Relaxed structures: SrBe2N2

In SrBe2N2, every Sr atom was replaced by Ca or Ba. Each began in the structure of SrBe2N2, and the atoms and the lattice relaxed within its symmetry.

SrBe2N2 (I4/mcm), relaxed in PBEsol (VASP):
{"group": "I4/mcm", "cell": {"a": 5.601, "c": 7.456}, "sites": [["Be", "8h", 0.1269, 0.3731, 0.5], ["N", "8h", 0.1682, 0.3318, 0], ["Sr", "4a", 0, 0, 0.25]]}

SrBe2N2 (I4/mcm), relaxed in LAK (VASP):
{"group": "I4/mcm", "cell": {"a": 5.612, "c": 7.665}, "sites": [["Be", "8h", 0.1271, 0.3729, 0.5], ["N", "8h", 0.1678, 0.3322, 0], ["Sr", "4a", 0, 0, 0.25]]}

CaBe2N2 (I4/mcm), relaxed in PBEsol (VASP):
{"group": "I4/mcm", "cell": {"a": 5.54, "c": 6.741}, "sites": [["Be", "8h", 0.1258, 0.3742, 0.5], ["Ca", "4a", 0, 0, 0.25], ["N", "8h", 0.1697, 0.3303, 0]]}

CaBe2N2 (I4/mcm), relaxed in LAK (VASP):
{"group": "I4/mcm", "cell": {"a": 5.543, "c": 6.911}, "sites": [["Be", "8h", 0.1259, 0.3741, 0.5], ["Ca", "4a", 0, 0, 0.25], ["N", "8h", 0.1696, 0.3304, 0]]}

BaBe2N2 (I4/mcm), relaxed in PBEsol (VASP):
{"group": "I4/mcm", "cell": {"a": 5.642, "c": 8.267}, "sites": [["Ba", "4a", 0, 0, 0.25], ["Be", "8h", 0.1282, 0.3718, 0.5], ["N", "8h", 0.1666, 0.3334, 0]]}

BaBe2N2 (I4/mcm), relaxed in LAK (VASP):
{"group": "I4/mcm", "cell": {"a": 5.666, "c": 8.554}, "sites": [["Ba", "4a", 0, 0, 0.25], ["Be", "8h", 0.1284, 0.3716, 0.5], ["N", "8h", 0.1661, 0.3339, 0]]}

BaBe2N2 (I4/mcm), held on the lattice of SrBe2N2, relaxed in PBEsol (VASP):
{"group": "I4/mcm", "cell": {"a": 5.601, "c": 7.456}, "sites": [["Ba", "4a", 0, 0, 0.25], ["Be", "8h", 0.1263, 0.3737, 0.5], ["N", "8h", 0.1667, 0.3333, 0]]}

BaBe2N2 (I4/mcm), held on the lattice of SrBe2N2, relaxed in LAK (VASP):
{"group": "I4/mcm", "cell": {"a": 5.612, "c": 7.665}, "sites": [["Ba", "4a", 0, 0, 0.25], ["Be", "8h", 0.1263, 0.3737, 0.5], ["N", "8h", 0.1662, 0.3338, 0]]}
